Relaxed structures: Ti3Ru8Al5

One point defect at a time was put into Ti3Ru8Al5: Al vacancy (site 5 of 5); Ru vacancy (site 1 of 4); Ru vacancy (site 4 of 4). The perfect cell has 32 atoms. Its lattice was held, and the atoms relaxed.

Ti3Ru8Al5 (I4mm), relaxed in r2SCAN:
{"group": "I4mm", "cell": {"a": 4.264, "c": 24.098}, "sites": [["Al", "2a", 0, 0, 0.0003], ["Al", "2a", 0, 0, 0.1259], ["Al", "2a", 0, 0, 0.25], ["Al", "2a", 0, 0, 0.3737], ["Al", "2a", 0, 0, 0.7503], ["Ru", "4b", 0, 0.5, 0.0626], ["Ru", "4b", 0, 0.5, 0.1888], ["Ru", "4b", 0, 0.5, 0.3114], ["Ru", "4b", 0, 0.5, 0.4374], ["Ti", "2a", 0, 0, 0.4986], ["Ti", "2a", 0, 0, 0.6265], ["Ti", "2a", 0, 0, 0.8744]]}

Ti3Ru8Al5 (I4mm), relaxed in PBEsol:
{"group": "I4mm", "cell": {"a": 4.248, "c": 24.005}, "sites": [["Al", "2a", 0, 0, 0.0002], ["Al", "2a", 0, 0, 0.1258], ["Al", "2a", 0, 0, 0.25], ["Al", "2a", 0, 0, 0.374], ["Al", "2a", 0, 0, 0.7502], ["Ru", "4b", 0, 0.5, 0.0625], ["Ru", "4b", 0, 0.5, 0.1887], ["Ru", "4b", 0, 0.5, 0.3115], ["Ru", "4b", 0, 0.5, 0.4374], ["Ti", "2a", 0, 0, 0.4988], ["Ti", "2a", 0, 0, 0.6262], ["Ti", "2a", 0, 0, 0.8745]]}

A neutral Al vacancy (site 5 of 5) in Ti3Ru8Al5 (I4mm), 32-atom cell, relaxed in r2SCAN:
31
Lattice="-4.264 4.264 0 -4.264 -4.264 0 2.132 2.132 12.0492" pbc="T T T"
Ti -2.132 -2.132 0.029
Al 0 0 0.005
Ti -2.132 2.132 0.021
Ru -4.265 -2.12 1.522
Ru -6.384 -0.001 1.522
Ru -2.144 0.001 1.522
Ru -4.263 2.12 1.522
Al -2.132 -2.132 3.044
Ti 0 0 3.019
Al -2.132 2.132 3.045
Ti -4.264 0 3.119
Ru -4.264 -2.174 4.572
Ru -6.438 0 4.572
Ru -2.09 0 4.572
Ru -4.264 2.174 4.572
Al -2.132 -2.132 6.026
Al -4.264 0 6.021
Al -2.132 2.132 6.022
Ru -2.09 0.001 7.471
Ru -0.001 2.09 7.471
Ru -4.263 2.174 7.471
Ru -2.174 4.263 7.471
Ti -4.264 0 8.914
Al -2.132 -2.132 9.009
Ti 0 0 9.007
Al -2.132 2.132 9.015
Ru -2.141 -0.004 10.531
Ru -4.268 2.123 10.531
Ru 0.004 2.141 10.531
Ru -2.123 4.268 10.531
Al -2.132 2.132 12.035

A neutral Al vacancy (site 5 of 5) in Ti3Ru8Al5 (I4mm), 32-atom cell, relaxed in PBEsol:
31
Lattice="-4.2477 4.2477 0 -4.2477 -4.2477 0 2.1238 2.1238 12.0025" pbc="T T T"
Ti -2.124 -2.124 0.025
Al 0 0 0.009
Ti -2.124 2.124 0.018
Ru -4.248 -2.111 1.517
Ru -6.358 -0.001 1.517
Ru -2.137 0.001 1.517
Ru -4.247 2.111 1.517
Al -2.124 -2.124 3.03
Ti 0 0 3.007
Al -2.124 2.124 3.031
Ti -4.248 0 3.109
Ru -4.247 -2.172 4.557
Ru -6.42 0.001 4.557
Ru -2.076 -0.001 4.557
Ru -4.248 2.172 4.557
Al -2.124 -2.124 6.002
Al -4.248 0 6
Al -2.124 2.124 5.998
Ru -2.077 0.002 7.437
Ru -0.002 2.077 7.437
Ru -4.246 2.171 7.437
Ru -2.171 4.246 7.437
Ti -4.248 0 8.885
Al -2.124 -2.124 8.971
Ti 0 0 8.975
Al -2.124 2.124 8.978
Ru -2.133 -0.004 10.49
Ru -4.252 2.115 10.49
Ru 0.004 2.133 10.49
Ru -2.115 4.252 10.49
Al -2.124 2.124 11.991

A neutral Ru vacancy (site 1 of 4) in Ti3Ru8Al5 (I4mm), 32-atom cell, relaxed in r2SCAN:
31
Lattice="-4.264 4.264 0 -4.264 -4.264 0 2.132 2.132 12.0492" pbc="T T T"
Ti -6.37 2.133 0.042
Ti -2.158 2.131 0.042
Ru -4.264 -2.132 1.506
Ru -6.396 0 1.509
Ru -2.132 0 1.51
Ti -4.267 0.02 3.019
Ti -4.261 4.244 3.019
Al -2.154 -2.134 3.055
Al -2.11 2.134 3.055
Ru -4.264 -2.132 4.52
Ru -6.396 0 4.523
Ru -2.132 0 4.517
Ru -4.264 2.132 4.54
Al -2.144 -2.126 6.025
Al -4.258 -0.008 6.015
Al -0.006 0.008 6.015
Al -2.12 2.126 6.025
Ru -2.132 0 7.512
Ru -4.264 2.132 7.501
Ru 0 2.132 7.503
Ru -2.132 4.264 7.492
Al -2.133 -2.126 9.019
Ti -4.274 0.003 8.999
Al -2.131 2.126 9.019
Ti -4.254 4.261 8.999
Ru -2.132 0 10.554
Ru -4.264 2.132 10.568
Ru 0 2.132 10.566
Ru -2.132 4.264 10.553
Al -2.132 -2.111 12.029
Al -2.132 2.111 12.029

A neutral Ru vacancy (site 1 of 4) in Ti3Ru8Al5 (I4mm), 32-atom cell, relaxed in PBEsol:
31
Lattice="-4.2477 4.2477 0 -4.2477 -4.2477 0 2.1238 2.1238 12.0025" pbc="T T T"
Ti -6.344 2.126 0.04
Ti -2.151 2.122 0.04
Ru -4.248 -2.124 1.499
Ru -6.372 0 1.503
Ru -2.124 0 1.505
Al -2.13 -2.125 3.025
Ti -4.25 0.022 3.005
Al -2.118 2.125 3.025
Ti -4.245 4.226 3.005
Ru -4.248 -2.124 4.492
Ru -6.372 0 4.499
Ru -2.124 0 4.494
Ru -4.248 2.124 4.529
Al -2.138 -2.118 5.999
Al -4.241 -0.009 5.992
Al -0.006 0.009 5.992
Al -2.11 2.118 5.999
Ru -2.124 0 7.485
Ru -4.248 2.124 7.474
Ru 0 2.124 7.476
Ru -2.124 4.248 7.463
Al -2.125 -2.117 8.987
Ti -4.257 0.004 8.969
Al -2.122 2.117 8.987
Ti -4.239 4.244 8.969
Ru -2.124 0 10.521
Ru -4.248 2.124 10.531
Ru 0 2.124 10.527
Ru -2.124 4.248 10.505
Al -2.125 -2.118 11.997
Al -2.123 2.118 11.997

A neutral Ru vacancy (site 4 of 4) in Ti3Ru8Al5 (I4mm), 32-atom cell, relaxed in r2SCAN:
31
Lattice="-4.264 4.264 0 -4.264 -4.264 0 2.132 2.132 12.0492" pbc="T T T"
Ti -2.135 -2.132 0.052
Ti -2.129 2.132 0.052
Ru -4.264 -2.132 1.498
Ru -6.396 0 1.491
Ru -2.132 0 1.491
Ru -4.264 2.132 1.49
Ti -4.265 -0.004 3.028
Ti 0.001 0.004 3.028
Al -6.391 2.134 3.044
Al -2.137 2.13 3.044
Ru -4.264 -2.132 4.537
Ru -6.396 0 4.542
Ru -2.132 0 4.549
Ru -4.264 2.132 4.548
Al -2.134 -2.127 6.022
Al -4.266 -0.002 6.012
Al 0.002 0.002 6.012
Al -2.13 2.127 6.022
Ru -2.132 0 7.51
Ru -4.264 2.132 7.519
Ru 0 2.132 7.521
Ru -2.132 4.264 7.519
Al -2.131 -2.122 9.018
Ti -4.258 0.001 8.988
Ti -0.006 -0.001 8.988
Al -2.133 2.122 9.018
Ru -2.132 0 10.545
Ru -4.264 2.132 10.539
Ru 0 2.132 10.539
Al -2.131 -2.132 12.041
Al -2.133 2.132 12.041

A neutral Ru vacancy (site 4 of 4) in Ti3Ru8Al5 (I4mm), 32-atom cell, relaxed in PBEsol:
31
Lattice="-4.2477 4.2477 0 -4.2477 -4.2477 0 2.1238 2.1238 12.0025" pbc="T T T"
Ti -6.37 2.124 0.042
Ti -2.126 2.123 0.042
Ru -4.248 -2.124 1.488
Ru -6.372 0 1.483
Ru -2.124 0 1.483
Ru -4.248 2.124 1.491
Ti -4.25 -0.005 3.015
Ti 0.002 0.005 3.015
Al -6.367 2.126 3.024
Al -2.128 2.122 3.024
Ru -4.248 -2.124 4.515
Ru -6.372 0 4.52
Ru -2.124 0 4.529
Ru -4.248 2.124 4.529
Al -2.126 -2.117 6
Al -4.248 -0.002 5.992
Al 0.001 0.002 5.992
Al -2.122 2.117 6
Ru -2.124 0 7.488
Ru -4.248 2.124 7.494
Ru 0 2.124 7.496
Ru -2.124 4.248 7.483
Ti -4.246 0.002 8.961
Ti -0.002 -0.002 8.961
Al -6.371 2.121 8.994
Al -2.125 2.127 8.994
Ru -2.124 0 10.507
Ru -4.248 2.124 10.5
Ru 0 2.124 10.5
Al -2.124 2.135 11.988
Al -2.123 6.36 11.988
